Tetragonal Rb5AgO2Te from first principles

The starting structure is a calculated one from the Alexandria database (agm005148417).

Structure relaxed by HSE06 in the program VASP. Also run on that structure: MS2 (VASP). Relaxed separately: r2SCAN (VASP) and the machine-learned potential MACE-MPA-0.

Computing times, on virtual CPUs of a shared Intel Xeon server
Method | k-points | One run
HSE06 (VASP) | 3×3×2 | 5 min on 4 CPUs
r2SCAN (VASP) | 5×5×3 | 4.1 min on 1 CPU
MS2 (VASP) | 5×5×3 | 6.2 min on 1 CPU
r2SCAN-L (VASP) | 5×5×3 | 6.7 min on 6 CPUs
DD-r2SCANH (VASP) | 3×3×2 | 1.9 min on 8 CPUs
G0W0@PBE (VASP) | 3×3×2 | 22 min on 16 CPUs
evGW@r2SCAN (VASP) | 2×2×1 | 18 min on 16 CPUs
MACE-MPA-0 | n/a | under 1 s on 1 CPU
One run is the wall time to compute the 9-atom cell from scratch, at fixed geometry with those k-points, plus any analysis of its bands, orbitals and charges, which differs between methods. One run of DD-r2SCANH (VASP) leaves out the run for its permittivity. Semilocal runs correct the energies, forces and stresses of HSE06 (VASP) for a coarse k-mesh, and a single run's time leaves them out.

Spin-orbit coupling is left out of the properties listed below, though the crystal holds Te. The HSE06 k-mesh is coarse, which can put its gap about 0.05 eV off.

Property | Method and value
Band gap (eV) | HSE06 gives 2.39, r2SCAN gives 1.54, MS2 gives 1.61
Formation energy (eV/atom) | HSE06 gives −0.992, r2SCAN gives −1.131, MACE-MPA-0 gives −1.025
Volume per atom (Å³) | HSE06 gives 34.58, r2SCAN gives 34.23, MACE-MPA-0 gives 34.81
Bulk modulus (GPa) | MACE-MPA-0 gives 20
Harmonic-mean electron mass (m_e) | r2SCAN gives 0.596

In HSE06 the gap is nearly direct; the valence edge is mainly O p and Ag d; the conduction edge is mainly Ag d, Rb s and O p. evGW@r2SCAN tends to overestimate gaps. The self-consistent evGW@r2SCAN in the program VASP gives a band gap of 3.21 eV. The hybrid DD-r2SCANH in the program VASP disagrees on the band gap, giving 3.51 eV.

At 0 K, MACE-MPA-0 finds no imaginary vibration in a supercell of 36 atoms.

The crystal is tetragonal (P4/mmm). Its primitive cell in fractional coordinates:
a, b, c = 5.672, 5.672, 9.674 Å; α, β, γ = 90°, 90°, 90°
O 0 0 0.2918
O 0 0 0.7082
Rb 0 0 0
Rb 0 0.5 0.2585
Rb 0 0.5 0.7415
Rb 0.5 0 0.2585
Rb 0.5 0 0.7415
Ag 0 0 0.5
Te 0.5 0.5 0